Relaxed structures: HfN

Hydrostatic pressure was applied to HfN. The atoms and the lattice relaxed at each pressure.

HfN (Fm-3m), at 5 GPa, relaxed in PBE (Quantum ESPRESSO):
{"group": "Fm-3m", "cell": {"a": 4.516}, "sites": [["Hf", "4a", 0, 0, 0], ["N", "4b", 0, 0, 0.5]]}

HfN (Fm-3m), at 10 GPa, relaxed in PBE (Quantum ESPRESSO):
{"group": "Fm-3m", "cell": {"a": 4.491}, "sites": [["Hf", "4a", 0, 0, 0], ["N", "4b", 0, 0, 0.5]]}

HfN (Fm-3m), at 20 GPa, relaxed in PBE (Quantum ESPRESSO):
{"group": "Fm-3m", "cell": {"a": 4.445}, "sites": [["Hf", "4a", 0, 0, 0], ["N", "4b", 0, 0, 0.5]]}
